Sn2Pb3CGe4 (Imm2)

This crystal was derived from Sn2Si3CGe4 (Imm2; itself made from SiGe by substitution) by replacing Si by Pb.

How was it computed?
VASP relaxed the cell in r2SCAN, with PBE PAW potentials (C, Ge_d, Sn_d, Pb_d), a 520 eV cutoff, Gaussian smearing of 0.1 eV. A copy was also relaxed with the machine-learned potential PET-OMAD-S.

Computing times, on virtual CPUs of a shared Intel Xeon server
Method | k-points | One run
r2SCAN (VASP) | 7×7×7 | 3.4 min on 16 CPUs
SCAN (VASP) | 7×7×7 | 28 min on 8 CPUs
PET-OMAD-S | n/a | under 1 s on 1 CPU
One run is the wall time to compute the 10-atom cell from scratch, at fixed geometry with those k-points, plus any analysis of its bands, orbitals and charges, which differs between methods.

The formation energy's elemental references include diamond-cubic C. The density of states is a broadened average over interpolated bands, and can be 20% or more from the value at the Fermi level itself.

Where are the atoms?
data_Sn2Pb3CGe4
_symmetry_space_group_name_H-M 'Imm2'
_symmetry_Int_Tables_number 44
_cell_length_a 4.21
_cell_length_b 4.305
_cell_length_c 30.548
_cell_angle_alpha 90
_cell_angle_beta 90
_cell_angle_gamma 90
loop_
_atom_site_label
_atom_site_fract_x
_atom_site_fract_y
_atom_site_fract_z
C1 0 0.5 0.1449
Pb1 0 0 0.4025
Pb2 0 0 0.793
Pb3 0 0 0.1841
Ge1 0.5 0 0.458
Ge2 0 0.5 0.3491
Ge3 0.5 0 0.2402
Ge4 0.5 0 0.0598
Sn1 0 0 0.0084
Sn2 0 0 0.6099

What does the calculation predict?
Formation energy (eV/atom): r2SCAN gives 0.452, PET-OMAD-S gives 0.473
Volume per atom (Å³): r2SCAN gives 27.68, PET-OMAD-S gives 27.35
Bulk modulus (GPa): PET-OMAD-S gives 50
Density of states at E_F (states/eV per atom): r2SCAN gives 0.15

It has no band gap in r2SCAN.

What is known of its stability?
At 0 K, PET-OMAD-S finds no imaginary vibration in a supercell of 40 atoms. In r2SCAN it is unstable against its elements.